Relaxed structures: AlIn5As6

Films of AlIn5As6 with (010) faces were cut to different thicknesses. Each has the bulk's composition, and bare surfaces. Indices refer to the conventional cell of the ordered crystal (Cm). On the cubic axes of the simpler crystal in which Al and In aren't told apart, (010) is of the type {110}. The in-plane lattice was held at the bulk's, and all atoms relaxed.

The (010) surface of AlIn5As6 (Cm), 6.4 Å film, relaxed in PBEsol (Quantum ESPRESSO):
12
Lattice="7.3713 -0.0001 0 -2.4524 6.9467 0 0 0 17.2908" pbc="T T F"
As -2.413 6.918 6.215
As 2.555 3.405 6.401
In 0.169 2.472 6.928
In 2.643 5.965 6.928
As 3.5 0.255 8.645
Al 3.441 2.779 8.645
As 5.842 3.563 8.645
In -1.458 6.244 8.645
In 0.169 2.472 10.362
In 2.643 5.965 10.362
As 2.555 3.405 10.89
As -2.413 6.918 11.075

The (010) surface of AlIn5As6 (Cm), 12.8 Å film, relaxed in PBEsol (Quantum ESPRESSO):
24
Lattice="7.3713 -0.0001 0 -2.4524 6.9467 0 0 0 23.6754" pbc="T T F"
As -2.378 6.89 6.176
As 2.584 3.385 6.424
In 0.256 2.385 7.055
In 2.755 5.91 7.075
In -1.304 6.138 8.482
Al 3.576 2.681 8.563
As 3.59 0.193 8.713
As 5.925 3.503 8.68
As 2.431 3.49 10.622
As 7.321 0.04 10.7
In -0.079 2.667 10.806
In 2.38 6.133 10.848
In 3.606 2.66 12.827
In -1.305 6.14 12.87
As 6.095 3.514 12.975
As 3.657 0.017 13.053
As 7.151 0.03 14.995
As 2.363 3.666 14.963
Al 2.35 6.154 15.113
In -0.078 2.665 15.193
In 3.981 2.437 16.6
In -0.97 5.858 16.62
As 1.357 6.859 17.252
As -1.152 3.417 17.5

The (010) surface of AlIn5As6 (Cm), 19.2 Å film, relaxed in PBEsol (Quantum ESPRESSO):
36
Lattice="7.3713 -0.0001 0 -2.4524 6.9467 0 0 0 30.0601" pbc="T T F"
As -2.351 6.864 6.18
As 2.616 3.366 6.436
In 0.283 2.365 7.035
In 2.778 5.893 7.077
In -1.286 6.124 8.498
Al 3.598 2.666 8.584
As 5.948 3.486 8.649
As 3.611 0.176 8.714
As 7.35 0.018 10.724
As 2.467 3.467 10.656
In -0.043 2.644 10.753
In 2.408 6.113 10.84
In 3.63 2.646 12.888
As 6.106 3.508 12.895
In -1.284 6.124 12.913
As 3.67 0.006 13.038
As 7.196 0.001 15.03
In -0.032 2.635 15.03
As 2.417 3.627 15.03
Al 2.41 6.111 15.03
As 3.67 0.006 17.023
In -1.284 6.124 17.147
In 3.63 2.646 17.172
As 6.106 3.508 17.165
In 2.408 6.113 19.22
As 7.35 0.018 19.336
In -0.043 2.644 19.307
As 2.467 3.467 19.404
As 3.611 0.176 21.346
As 5.948 3.486 21.411
Al 3.598 2.666 21.476
In -1.286 6.124 21.562
In 0.283 2.365 23.025
In 2.778 5.893 22.983
As 2.616 3.366 23.624
As -2.351 6.864 23.88
